Relaxed structures: Ti6GaSi

In Ti6GaSi, every Ti atom was replaced by Sc, Zr, Hf or Ta. Each began in the structure of Ti6GaSi, and the atoms and the lattice relaxed within its symmetry.

Ti6GaSi (P-6m2), relaxed in PBEsol (GPAW):
{"group": "P-6m2", "cell": {"a": 5.6, "c": 4.539}, "sites": [["Ga", "1e", "2/3", "1/3", 0], ["Si", "1b", 0, 0, 0.5], ["Ti", "3j", 0.1613, 0.3226, 0], ["Ti", "3k", 0.5029, 0.0058, 0.5]]}

Ti6GaSi (P-6m2), relaxed in LDA (VASP):
{"group": "P-6m2", "cell": {"a": 5.529, "c": 4.506}, "sites": [["Ga", "1e", "2/3", "1/3", 0], ["Si", "1b", 0, 0, 0.5], ["Ti", "3j", 0.1614, 0.3228, 0], ["Ti", "3k", 0.5031, 0.0061, 0.5]]}

Ti6GaSi (P-6m2), relaxed in MS2 (VASP):
{"group": "P-6m2", "cell": {"a": 5.635, "c": 4.552}, "sites": [["Ga", "1e", "2/3", "1/3", 0], ["Si", "1b", 0, 0, 0.5], ["Ti", "3j", 0.1619, 0.3238, 0], ["Ti", "3k", 0.5027, 0.0053, 0.5]]}

Ti6GaSi (P-6m2), relaxed in TM (VASP):
{"group": "P-6m2", "cell": {"a": 5.638, "c": 4.554}, "sites": [["Ga", "1e", "2/3", "1/3", 0], ["Si", "1b", 0, 0, 0.5], ["Ti", "3j", 0.1611, 0.3223, 0], ["Ti", "3k", 0.5033, 0.0067, 0.5]]}

Sc6GaSi (P-6m2), relaxed in PBEsol (GPAW):
{"group": "P-6m2", "cell": {"a": 6.119, "c": 4.861}, "sites": [["Ga", "1e", "2/3", "1/3", 0], ["Sc", "3j", 0.1588, 0.3177, 0], ["Sc", "3k", 0.5056, 0.0112, 0.5], ["Si", "1b", 0, 0, 0.5]]}

Sc6GaSi (P-6m2), relaxed in TM (VASP):
{"group": "P-6m2", "cell": {"a": 6.157, "c": 4.895}, "sites": [["Ga", "1e", "2/3", "1/3", 0], ["Sc", "3j", 0.1592, 0.3184, 0], ["Sc", "3k", 0.5053, 0.0106, 0.5], ["Si", "1b", 0, 0, 0.5]]}

Zr6GaSi (P-6m2), relaxed in PBEsol (GPAW):
{"group": "P-6m2", "cell": {"a": 6.031, "c": 4.96}, "sites": [["Ga", "1e", "2/3", "1/3", 0], ["Si", "1b", 0, 0, 0.5], ["Zr", "3j", 0.1608, 0.3216, 0], ["Zr", "3k", 0.5042, 0.0084, 0.5]]}

Zr6GaSi (P-6m2), relaxed in TM (VASP):
{"group": "P-6m2", "cell": {"a": 6.083, "c": 4.977}, "sites": [["Ga", "1e", "2/3", "1/3", 0], ["Si", "1b", 0, 0, 0.5], ["Zr", "3j", 0.1605, 0.321, 0], ["Zr", "3k", 0.5046, 0.0091, 0.5]]}

Hf6GaSi (P-6m2), unstable to distortion according to a learned potential, relaxed in PBEsol (GPAW):
{"group": "P-6m2", "cell": {"a": 6.013, "c": 4.903}, "sites": [["Ga", "1e", "2/3", "1/3", 0], ["Hf", "3j", 0.1623, 0.3247, 0], ["Hf", "3k", 0.5027, 0.0055, 0.5], ["Si", "1b", 0, 0, 0.5]]}

Hf6GaSi (P-6m2), unstable to distortion according to a learned potential, relaxed in TM (VASP):
{"group": "P-6m2", "cell": {"a": 6.025, "c": 4.882}, "sites": [["Ga", "1e", "2/3", "1/3", 0], ["Hf", "3j", 0.1619, 0.3238, 0], ["Hf", "3k", 0.5032, 0.0064, 0.5], ["Si", "1b", 0, 0, 0.5]]}

Ta6GaSi (P-6m2), unstable to distortion according to a learned potential, relaxed in PBEsol (GPAW):
{"group": "P-6m2", "cell": {"a": 5.702, "c": 4.773}, "sites": [["Ga", "1e", "2/3", "1/3", 0], ["Si", "1b", 0, 0, 0.5], ["Ta", "3j", 0.1661, 0.3321, 0], ["Ta", "3k", 0.0048, 0.5024, 0.5]]}

Ta6GaSi (P-6m2), unstable to distortion according to a learned potential, relaxed in LDA (VASP):
{"group": "P-6m2", "cell": {"a": 5.652, "c": 4.749}, "sites": [["Ga", "1e", "2/3", "1/3", 0], ["Si", "1b", 0, 0, 0.5], ["Ta", "3j", 0.1663, 0.3326, 0], ["Ta", "3k", 0.0042, 0.5021, 0.5]]}

Ta6GaSi (P-6m2), unstable to distortion according to a learned potential, relaxed in MS2 (VASP):
{"group": "P-6m2", "cell": {"a": 5.691, "c": 4.767}, "sites": [["Ga", "1e", "2/3", "1/3", 0], ["Si", "1b", 0, 0, 0.5], ["Ta", "3j", 0.1662, 0.3325, 0], ["Ta", "3k", 0.0053, 0.5026, 0.5]]}

Ta6GaSi (P-6m2), unstable to distortion according to a learned potential, relaxed in TM (VASP):
{"group": "P-6m2", "cell": {"a": 5.716, "c": 4.768}, "sites": [["Ga", "1e", "2/3", "1/3", 0], ["Si", "1b", 0, 0, 0.5], ["Ta", "3j", 0.166, 0.3319, 0], ["Ta", "3k", 0.0038, 0.5019, 0.5]]}

Zr6GaSi (P-6m2), held on the lattice of Ti6GaSi, relaxed in r2SCAN (VASP):
{"group": "P-6m2", "cell": {"a": 5.657, "c": 4.564}, "sites": [["Ga", "1e", "2/3", "1/3", 0], ["Si", "1b", 0, 0, 0.5], ["Zr", "3j", 0.1598, 0.3196, 0], ["Zr", "3k", 0.5056, 0.0112, 0.5]]}

Zr6GaSi (P-6m2), held on the lattice of Ti6GaSi, relaxed in PBEsol (GPAW):
{"group": "P-6m2", "cell": {"a": 5.6, "c": 4.539}, "sites": [["Ga", "1e", "2/3", "1/3", 0], ["Si", "1b", 0, 0, 0.5], ["Zr", "3j", 0.1604, 0.3207, 0], ["Zr", "3k", 0.505, 0.0101, 0.5]]}

Zr6GaSi (P-6m2), held on the lattice of Ti6GaSi, relaxed in TM (VASP):
{"group": "P-6m2", "cell": {"a": 5.638, "c": 4.553}, "sites": [["Ga", "1e", "2/3", "1/3", 0], ["Si", "1b", 0, 0, 0.5], ["Zr", "3j", 0.1601, 0.3202, 0], ["Zr", "3k", 0.5054, 0.0107, 0.5]]}
